Relaxed structures: HfZrTi2N4

Films of HfZrTi2N4 with (100) faces were cut to different thicknesses. Each has the bulk's composition, and bare surfaces. Indices refer to the conventional cell of the ordered crystal (I4/mmm). On the tetragonal axes of the simpler crystal in which Zr and Hf aren't told apart, (100) is of the type {110}. The in-plane lattice was held at the bulk's, and all atoms relaxed.

The (100) surface of HfZrTi2N4 (I4/mmm), 4.4 Å film, relaxed in PBEsol (VASP):
16
Lattice="8.7622 0 0 0 4.3951 0 0 0 15.1975" pbc="T T F"
N 4.381 0 6.517
Zr 0 2.198 6.497
N 2.215 2.198 6.453
Hf 4.381 2.198 6.527
N 6.547 2.198 6.453
N 0 0 6.563
Ti 2.211 0 6.669
Ti 6.552 0 6.669
Ti 2.171 2.198 8.528
Ti 6.592 2.198 8.528
N 4.381 2.198 8.634
Hf 0 0 8.67
N 2.166 0 8.745
Zr 4.381 0 8.7
N 6.596 0 8.745
N 0 2.198 8.681

The (100) surface of HfZrTi2N4 (I4/mmm), 6.6 Å film, relaxed in PBEsol (VASP):
24
Lattice="8.7622 0 0 0 4.3951 0 0 0 17.395" pbc="T T F"
N 0 0 6.435
N 4.381 0 6.402
N 2.22 2.198 6.466
N 6.542 2.198 6.466
Zr 0 2.198 6.566
Hf 4.381 2.198 6.589
Ti 2.198 0 6.705
Ti 6.564 0 6.705
Hf 0 0 8.697
N 2.168 0 8.697
Zr 4.381 0 8.697
N 6.594 0 8.697
N 0 2.198 8.697
Ti 2.165 2.198 8.697
N 4.381 2.198 8.697
Ti 6.597 2.198 8.697
Ti 2.198 0 10.69
Ti 6.564 0 10.69
Zr 0 2.198 10.829
Hf 4.381 2.198 10.806
N 2.22 2.198 10.929
N 6.542 2.198 10.929
N 0 0 10.96
N 4.381 0 10.993

The (100) surface of HfZrTi2N4 (I4/mmm), 8.8 Å film, relaxed in PBEsol (VASP):
32
Lattice="8.7622 0 0 0 4.3951 0 0 0 19.5925" pbc="T T F"
N 0 0 6.447
N 4.381 0 6.416
Zr 0 2.198 6.545
N 2.213 2.198 6.547
N 6.549 2.198 6.547
Hf 4.381 2.198 6.573
Ti 2.186 0 6.72
Ti 6.576 0 6.72
N 0 2.198 8.623
N 4.381 2.198 8.635
Hf 0 0 8.721
N 2.168 0 8.701
Zr 4.381 0 8.73
N 6.594 0 8.701
Ti 2.196 2.198 8.788
Ti 6.566 2.198 8.788
Ti 2.185 0 10.805
Ti 6.577 0 10.805
Zr 0 2.198 10.862
N 2.213 2.198 10.892
Hf 4.381 2.198 10.871
N 6.549 2.198 10.892
N 0 0 10.958
N 4.381 0 10.969
Ti 2.195 2.198 12.873
Ti 6.568 2.198 12.873
Hf 0 0 13.02
N 2.168 0 13.046
Zr 4.381 0 13.047
N 6.594 0 13.046
N 4.381 2.198 13.145
N 0 2.198 13.176

The (100) surface of HfZrTi2N4 (I4/mmm), 11.0 Å film, relaxed in PBEsol (VASP):
40
Lattice="8.7622 0 0 0 4.3951 0 0 0 21.7899" pbc="T T F"
N 4.381 0 6.42
N 0 0 6.463
Zr 0 2.198 6.546
N 2.215 2.198 6.496
N 6.547 2.198 6.496
Hf 4.381 2.198 6.571
Ti 2.197 0 6.706
Ti 6.566 0 6.706
Hf 0 0 8.711
N 2.167 0 8.74
Zr 4.381 0 8.707
N 6.595 0 8.74
N 0 2.198 8.663
Ti 2.186 2.198 8.709
N 4.381 2.198 8.67
Ti 6.576 2.198 8.709
N 0 0 10.895
Ti 2.195 0 10.895
N 4.381 0 10.895
Ti 6.567 0 10.895
Zr 0 2.198 10.895
N 2.217 2.198 10.895
Hf 4.381 2.198 10.895
N 6.546 2.198 10.895
N 2.167 0 13.049
N 6.595 0 13.049
Hf 0 0 13.079
Zr 4.381 0 13.083
N 0 2.198 13.127
Ti 2.186 2.198 13.081
N 4.381 2.198 13.12
Ti 6.576 2.198 13.081
Ti 2.197 0 15.084
Ti 6.566 0 15.084
Zr 0 2.198 15.244
Hf 4.381 2.198 15.219
N 0 0 15.327
N 2.215 2.198 15.294
N 6.547 2.198 15.294
N 4.381 0 15.37
